Crystal record: Ba2CaTi3O9 (P4/mmm)

Ba2CaTi3O9 was modelled from Ba2SrTi3O9 (P4/mmm; itself made from BaTiO3 by substitution) by replacing Sr by Ca.

Structure relaxed by PBEsol in a DFT program. Also run on that structure: the hybrid B3LYP. Relaxed separately: the machine-learned potential MACE-MPA-0+D3(BJ).

Computing times, on virtual CPUs of a shared Intel Xeon (Granite Rapids) server
Method | k-points | One run
PBEsol | 6×6×2 | 14 s on 1 CPU
B3LYP | 4×4×1 | 88 s on 1 CPU
MACE-MPA-0+D3(BJ) | n/a | under 1 s on 1 CPU
One run is the wall time to compute the 15-atom cell from scratch, at fixed geometry with those k-points, plus any analysis of its bands, orbitals and charges, which differs between methods.

A machine-learned potential finds that this structure, once disturbed, distorts and gains at least 14 meV per atom.

Property | PBEsol | B3LYP | MACE-MPA-0+D3(BJ)
Band gap (eV) | 1.81 | 3.57 | n/a
Formation energy (eV/atom) | −3.208 | n/a | −3.315
Volume per atom (Å³) | 12.12 | n/a | 12.42
Harmonic-mean electron mass (m_e) | 0.563 | n/a | n/a
Highest TO phonon at Γ (cm⁻¹) | 807 | n/a | 832

In PBEsol the gap is indirect; the valence edge is mainly O p; the conduction edge is mainly Ti d.

At 0 K, PBEsol finds it unstable, with imaginary vibration at the zone centre (down to 157i cm⁻¹).

{"space_group": "P4/mmm (No. 123)", "abc_angstrom": [3.929, 3.929, 11.773], "angles": [90, 90, 90], "sites": [["O", "4i", 0, 0.5, 0.3437], ["O", "2g", 0, 0, 0.1695], ["O", "2f", 0, 0.5, 0], ["O", "1b", 0, 0, 0.5], ["Ti", "2g", 0, 0, 0.3398], ["Ti", "1a", 0, 0, 0], ["Ca", "1d", 0.5, 0.5, 0.5], ["Ba", "2h", 0.5, 0.5, 0.1704]]}

Ti has 6 O at 1.89 to 2.01 Å.